Relaxed structures: Ba2Zn4InGe3

In Ba2Zn4InGe3, one In atom in 4 was replaced by Si or Cd. All runs used one cell of 40 atoms, in which the atoms and the lattice relaxed.

Ba2Zn4InGe3 (P-4m2), relaxed in r2SCAN:
{"group": "P-4m2", "cell": {"a": 4.52, "c": 10.96}, "sites": [["Ba", "2g", 0, 0.5, 0.2378], ["Ge", "1d", 0, 0, 0.5], ["Ge", "2g", 0, 0.5, 0.8746], ["In", "1c", 0.5, 0.5, 0.5], ["Zn", "1a", 0, 0, 0], ["Zn", "1b", 0.5, 0.5, 0], ["Zn", "2g", 0, 0.5, 0.6408]]}

Ba2Zn4InGe3 (P-4m2), relaxed in PBEsol:
{"group": "P-4m2", "cell": {"a": 4.477, "c": 10.813}, "sites": [["Ba", "2g", 0, 0.5, 0.2375], ["Ge", "1d", 0, 0, 0.5], ["Ge", "2g", 0, 0.5, 0.8746], ["In", "1c", 0.5, 0.5, 0.5], ["Zn", "1a", 0, 0, 0], ["Zn", "1b", 0.5, 0.5, 0], ["Zn", "2g", 0, 0.5, 0.641]]}

Ba2Zn4InGe3 (P-4m2), relaxed in HSE06:
{"group": "P-4m2", "cell": {"a": 4.523, "c": 11.094}, "sites": [["Ba", "2g", 0, 0.5, 0.2381], ["Ge", "1d", 0, 0, 0.5], ["Ge", "2g", 0, 0.5, 0.8733], ["In", "1c", 0.5, 0.5, 0.5], ["Zn", "1a", 0, 0, 0], ["Zn", "1b", 0.5, 0.5, 0], ["Zn", "2g", 0, 0.5, 0.6419]]}

Si substituting for In in Ba2Zn4InGe3 (P-4m2), 1 in 4, relaxed in r2SCAN:
{"group": "I-4m2", "cell": {"a": 9.019, "c": 21.764}, "sites": [["Ba", "8i", 0, 0.2477, 0.8807], ["Ba", "8i", 0, 0.2517, 0.3799], ["Ge", "8h", 0.2482, 0.2518, 0.75], ["Ge", "8i", 0, 0.2499, 0.5625], ["Ge", "8i", 0, 0.2511, 0.0641], ["In", "2d", 0, 0.5, 0.75], ["In", "4e", 0, 0, 0.2508], ["Si", "2c", 0, 0.5, 0.25], ["Zn", "2a", 0, 0, 0], ["Zn", "2b", 0, 0, 0.5], ["Zn", "4f", 0, 0.5, 0.0002], ["Zn", "8g", 0.2496, 0.2496, 0], ["Zn", "8i", 0, 0.2509, 0.6788], ["Zn", "8i", 0, 0.2618, 0.1842]]}

Si substituting for In in Ba2Zn4InGe3 (P-4m2), 1 in 4, relaxed in PBEsol:
{"group": "I-4m2", "cell": {"a": 8.928, "c": 21.488}, "sites": [["Ba", "8i", 0, 0.248, 0.8808], ["Ba", "8i", 0, 0.2516, 0.38], ["Ge", "8h", 0.249, 0.251, 0.75], ["Ge", "8i", 0, 0.2499, 0.5626], ["Ge", "8i", 0, 0.2508, 0.0642], ["In", "2d", 0, 0.5, 0.75], ["In", "4e", 0, 0, 0.2503], ["Si", "2c", 0, 0.5, 0.25], ["Zn", "2a", 0, 0, 0], ["Zn", "2b", 0, 0, 0.5], ["Zn", "4f", 0, 0.5, 0.0002], ["Zn", "8g", 0.2494, 0.2494, 0], ["Zn", "8i", 0, 0.2506, 0.6789], ["Zn", "8i", 0, 0.262, 0.1837]]}

Si substituting for In in Ba2Zn4InGe3 (P-4m2), 1 in 4, relaxed in HSE06:
{"group": "I-4m2", "cell": {"a": 9.022, "c": 22.033}, "sites": [["Ba", "8i", 0, 0.2478, 0.8804], ["Ba", "8i", 0, 0.2516, 0.3797], ["Ge", "8h", 0.2487, 0.2513, 0.75], ["Ge", "8i", 0, 0.2499, 0.5631], ["Ge", "8i", 0, 0.2511, 0.0647], ["In", "2d", 0, 0.5, 0.75], ["In", "4e", 0, 0, 0.2505], ["Si", "2c", 0, 0.5, 0.25], ["Zn", "2a", 0, 0, 0], ["Zn", "2b", 0, 0, 0.5], ["Zn", "4f", 0, 0.5, 0.0002], ["Zn", "8g", 0.2496, 0.2496, 0], ["Zn", "8i", 0, 0.2504, 0.6783], ["Zn", "8i", 0, 0.261, 0.1833]]}

Cd substituting for In in Ba2Zn4InGe3 (P-4m2), 1 in 4, relaxed in r2SCAN:
{"group": "I-4m2", "cell": {"a": 9.053, "c": 21.846}, "sites": [["Ba", "8i", 0, 0.249, 0.3816], ["Ba", "8i", 0, 0.2504, 0.8808], ["Cd", "2c", 0, 0.5, 0.25], ["Ge", "8h", 0.2465, 0.2535, 0.25], ["Ge", "8i", 0, 0.2501, 0.063], ["Ge", "8i", 0, 0.2503, 0.5626], ["In", "2d", 0, 0.5, 0.75], ["In", "4e", 0, 0, 0.2504], ["Zn", "2a", 0, 0, 0], ["Zn", "2b", 0, 0, 0.5], ["Zn", "4f", 0, 0.5, 0], ["Zn", "8g", 0.2496, 0.2496, 0], ["Zn", "8i", 0, 0.2481, 0.1801], ["Zn", "8i", 0, 0.2501, 0.6798]]}

Cd substituting for In in Ba2Zn4InGe3 (P-4m2), 1 in 4, relaxed in PBEsol:
{"group": "I-4m2", "cell": {"a": 8.957, "c": 21.575}, "sites": [["Ba", "8i", 0, 0.2492, 0.3816], ["Ba", "8i", 0, 0.2502, 0.8809], ["Cd", "2c", 0, 0.5, 0.25], ["Ge", "8h", 0.247, 0.253, 0.25], ["Ge", "8i", 0, 0.2501, 0.063], ["Ge", "8i", 0, 0.2503, 0.5626], ["In", "2d", 0, 0.5, 0.75], ["In", "4e", 0, 0, 0.2502], ["Zn", "2a", 0, 0, 0], ["Zn", "2b", 0, 0, 0.5], ["Zn", "4f", 0, 0.5, 0], ["Zn", "8g", 0.2497, 0.2497, 0], ["Zn", "8i", 0, 0.2494, 0.1801], ["Zn", "8i", 0, 0.25, 0.6798]]}

Cd substituting for In in Ba2Zn4InGe3 (P-4m2), 1 in 4, relaxed in HSE06:
{"group": "I-4m2", "cell": {"a": 9.057, "c": 22.142}, "sites": [["Ba", "8i", 0, 0.2487, 0.3818], ["Ba", "8i", 0, 0.2504, 0.8807], ["Cd", "2c", 0, 0.5, 0.25], ["Ge", "8h", 0.2455, 0.2545, 0.25], ["Ge", "8i", 0, 0.25, 0.0636], ["Ge", "8i", 0, 0.2504, 0.563], ["In", "2d", 0, 0.5, 0.75], ["In", "4e", 0, 0, 0.2506], ["Zn", "2a", 0, 0, 0], ["Zn", "2b", 0, 0, 0.5], ["Zn", "4f", 0, 0.5, 0.0001], ["Zn", "8g", 0.2494, 0.2494, 0], ["Zn", "8i", 0, 0.2472, 0.1794], ["Zn", "8i", 0, 0.2503, 0.6792]]}
